Relaxed structures: YAu4Ag2

Biaxial strain was applied to YAu4Ag2 in the (001) plane. Positive strain is tensile. Indices refer to the conventional cell of the ordered crystal (I4/mmm). The atoms and the rest of the lattice relaxed, so that the only stress is the imposed one.

YAu4Ag2 (I4/mmm), -2% biaxial strain in the (001) plane, relaxed in r2SCAN (VASP):
{"group": "I4/mmm", "cell": {"a": 6.971, "c": 5.47}, "sites": [["Ag", "4d", 0, 0.5, 0.25], ["Au", "8h", 0.1991, 0.1991, 0.5], ["Y", "2a", 0, 0, 0]]}

YAu4Ag2 (I4/mmm), -2% biaxial strain in the (001) plane, relaxed in PBEsol (VASP):
{"group": "I4/mmm", "cell": {"a": 6.887, "c": 5.415}, "sites": [["Ag", "4d", 0, 0.5, 0.25], ["Au", "8h", 0.199, 0.199, 0.5], ["Y", "2a", 0, 0, 0]]}

YAu4Ag2 (I4/mmm), -1% biaxial strain in the (001) plane, relaxed in r2SCAN (VASP):
{"group": "I4/mmm", "cell": {"a": 7.042, "c": 5.416}, "sites": [["Ag", "4d", 0, 0.5, 0.25], ["Au", "8h", 0.1984, 0.1984, 0.5], ["Y", "2a", 0, 0, 0]]}

YAu4Ag2 (I4/mmm), -1% biaxial strain in the (001) plane, relaxed in PBEsol (VASP):
{"group": "I4/mmm", "cell": {"a": 6.957, "c": 5.361}, "sites": [["Ag", "4d", 0, 0.5, 0.25], ["Au", "8h", 0.1983, 0.1983, 0.5], ["Y", "2a", 0, 0, 0]]}

YAu4Ag2 (I4/mmm), +1% biaxial strain in the (001) plane, relaxed in r2SCAN (VASP):
{"group": "I4/mmm", "cell": {"a": 7.184, "c": 5.309}, "sites": [["Ag", "4d", 0, 0.5, 0.25], ["Au", "8h", 0.1966, 0.1966, 0.5], ["Y", "2a", 0, 0, 0]]}

YAu4Ag2 (I4/mmm), +1% biaxial strain in the (001) plane, relaxed in PBEsol (VASP):
{"group": "I4/mmm", "cell": {"a": 7.098, "c": 5.259}, "sites": [["Ag", "4d", 0, 0.5, 0.25], ["Au", "8h", 0.1965, 0.1965, 0.5], ["Y", "2a", 0, 0, 0]]}

YAu4Ag2 (I4/mmm), +2% biaxial strain in the (001) plane, relaxed in r2SCAN (VASP):
{"group": "I4/mmm", "cell": {"a": 7.255, "c": 5.267}, "sites": [["Ag", "4d", 0, 0.5, 0.25], ["Au", "8h", 0.1957, 0.1957, 0.5], ["Y", "2a", 0, 0, 0]]}

YAu4Ag2 (I4/mmm), +2% biaxial strain in the (001) plane, relaxed in PBEsol (VASP):
{"group": "I4/mmm", "cell": {"a": 7.168, "c": 5.219}, "sites": [["Ag", "4d", 0, 0.5, 0.25], ["Au", "8h", 0.1956, 0.1956, 0.5], ["Y", "2a", 0, 0, 0]]}

YAu4Ag2 (I4/mmm), +2% biaxial strain in the (001) plane, other dimensions held, relaxed in r2SCAN (VASP):
{"group": "I4/mmm", "cell": {"a": 7.255, "c": 5.361}, "sites": [["Ag", "4d", 0, 0.5, 0.25], ["Au", "8h", 0.1966, 0.1966, 0.5], ["Y", "2a", 0, 0, 0]]}

YAu4Ag2 (I4/mmm), +2% biaxial strain in the (001) plane, other dimensions held, relaxed in PBEsol (VASP):
{"group": "I4/mmm", "cell": {"a": 7.168, "c": 5.307}, "sites": [["Ag", "4d", 0, 0.5, 0.25], ["Au", "8h", 0.1963, 0.1963, 0.5], ["Y", "2a", 0, 0, 0]]}
